Relaxed structures: VS2

In VS2, one V atom in 9 was replaced by Mo, Cd or Pb. All runs used one cell of 27 atoms, in which the atoms and the lattice relaxed.

Mo substituting for V in VS2 (P-3m1), 1 in 9, spin-polarized, relaxed in r2SCAN+D3(BJ) (our DFT code):
{"group": "R-3m", "cell": {"a": 9.655, "c": 17.306}, "sites": [["Mo", "3a", 0, 0, 0], ["S", "18h", 0.1058, 0.5529, 0.9212], ["S", "18h", 0.1093, 0.5546, 0.2523], ["S", "18h", 0.1101, 0.555, 0.577], ["V", "6c", 0, 0, 0.3255], ["V", "18f", 0, 0.3121, 0]]}

Mo substituting for V in VS2 (P-3m1), 1 in 9, spin-polarized, relaxed in rVV10 (our DFT code):
{"group": "R-3m", "cell": {"a": 9.749, "c": 17.51}, "sites": [["Mo", "3a", 0, 0, 0], ["S", "18h", 0.1053, 0.5527, 0.9209], ["S", "18h", 0.1091, 0.5545, 0.2518], ["S", "18h", 0.1098, 0.5549, 0.5763], ["V", "6c", 0, 0, 0.3255], ["V", "18f", 0, 0.3114, 0]]}

Mo substituting for V in VS2 (P-3m1), 1 in 9, spin-polarized, relaxed in BEEF-vdW (VASP) (doubtful: it relaxed to a cell whose proportions differ from the given one's by over 8%):
{"group": "R-3m", "cell": {"a": 9.657, "c": 18.905}, "sites": [["Mo", "3a", 0, 0, 0], ["S", "18h", 0.1052, 0.5526, 0.9267], ["S", "18h", 0.1095, 0.5548, 0.2578], ["S", "18h", 0.1096, 0.5548, 0.5831], ["V", "6c", 0, 0, 0.3265], ["V", "18f", 0, 0.3124, 0]]}

Cd substituting for V in VS2 (P-3m1), 1 in 9, spin-polarized, relaxed in r2SCAN+D3(BJ) (our DFT code):
{"group": "R-3m", "cell": {"a": 9.942, "c": 16.867}, "sites": [["Cd", "3a", 0, 0, 0], ["S", "18h", 0.0872, 0.5436, 0.5825], ["S", "18h", 0.1098, 0.2197, 0.2493], ["S", "18h", 0.111, 0.222, 0.5833], ["V", "6c", 0, 0, 0.3354], ["V", "18f", 0, 0.3408, 0]]}

Cd substituting for V in VS2 (P-3m1), 1 in 9, spin-polarized, relaxed in rVV10 (our DFT code):
{"group": "R-3m", "cell": {"a": 10.038, "c": 17.051}, "sites": [["Cd", "3a", 0, 0, 0], ["S", "18h", 0.0866, 0.5433, 0.5812], ["S", "18h", 0.1097, 0.2195, 0.2496], ["S", "18h", 0.1111, 0.2222, 0.5827], ["V", "6c", 0, 0, 0.3352], ["V", "18f", 0, 0.339, 0]]}

Cd substituting for V in VS2 (P-3m1), 1 in 9, spin-polarized, relaxed in BEEF-vdW (VASP) (doubtful: it relaxed to a cell whose proportions differ from the given one's by over 8%):
{"group": "R-3m", "cell": {"a": 9.958, "c": 18.594}, "sites": [["Cd", "3a", 0, 0, 0], ["S", "18h", 0.0851, 0.5426, 0.587], ["S", "18h", 0.1096, 0.2192, 0.2575], ["S", "18h", 0.1105, 0.5553, 0.2563], ["V", "6c", 0, 0, 0.3348], ["V", "18f", 0, 0.3362, 0]]}

Cd substituting for V in VS2 (P-3m1), 1 in 9, spin-polarized, relaxed in HSE06+D3(BJ) (our DFT code):
{"group": "R-3m", "cell": {"a": 9.894, "c": 16.099}, "sites": [["Cd", "3a", 0, 0, 0], ["S", "18h", 0.0868, 0.5434, 0.5784], ["S", "18h", 0.1093, 0.2186, 0.2474], ["S", "18h", 0.111, 0.5555, 0.2469], ["V", "6c", 0, 0, 0.3362], ["V", "18f", 0, 0.3381, 0]]}

Pb substituting for V in VS2 (P-3m1), 1 in 9, spin-polarized, relaxed in r2SCAN+D3(BJ) (our DFT code):
{"group": "R3m", "cell": {"a": 10.089, "c": 16.836}, "sites": [["Pb", "3a", 0, 0, 0.0153], ["S", "9b", 0.0901, 0.545, 0.587], ["S", "9b", 0.1078, 0.5539, 0.2536], ["S", "9b", 0.1085, 0.2171, 0.2463], ["S", "9b", 0.2037, 0.4074, 0.7507], ["S", "9b", 0.2168, 0.1084, 0.4196], ["S", "9b", 0.2194, 0.1097, 0.7479], ["V", "3a", 0, 0, 0.3338], ["V", "3a", 0, 0, 0.6529], ["V", "18c", 0.009, 0.3179, 0.3347]]}

Pb substituting for V in VS2 (P-3m1), 1 in 9, spin-polarized, relaxed in rVV10 (our DFT code):
{"group": "R3m", "cell": {"a": 10.119, "c": 17.042}, "sites": [["Pb", "3a", 0, 0, 0.0203], ["S", "9b", 0.0863, 0.5432, 0.5874], ["S", "9b", 0.1055, 0.5527, 0.2531], ["S", "9b", 0.1064, 0.2128, 0.244], ["S", "9b", 0.199, 0.3981, 0.7501], ["S", "9b", 0.2145, 0.1073, 0.4239], ["S", "9b", 0.2193, 0.1096, 0.7455], ["V", "3a", 0, 0, 0.3334], ["V", "3a", 0, 0, 0.6473], ["V", "18c", 0.0059, 0.3051, 0.3355]]}

Pb substituting for V in VS2 (P-3m1), 1 in 9, spin-polarized, relaxed in BEEF-vdW (VASP):
{"group": "R3m", "cell": {"a": 10.177, "c": 18.336}, "sites": [["Pb", "3a", 0, 0, 0.025], ["S", "9b", 0.0937, 0.5469, 0.5934], ["S", "9b", 0.1066, 0.5533, 0.256], ["S", "9b", 0.1079, 0.2158, 0.2513], ["S", "9b", 0.1989, 0.3979, 0.7455], ["S", "9b", 0.2163, 0.1082, 0.4122], ["S", "9b", 0.2168, 0.1084, 0.7367], ["V", "3a", 0, 0, 0.3317], ["V", "3a", 0, 0, 0.6455], ["V", "18c", 0.0052, 0.3145, 0.3328]]}
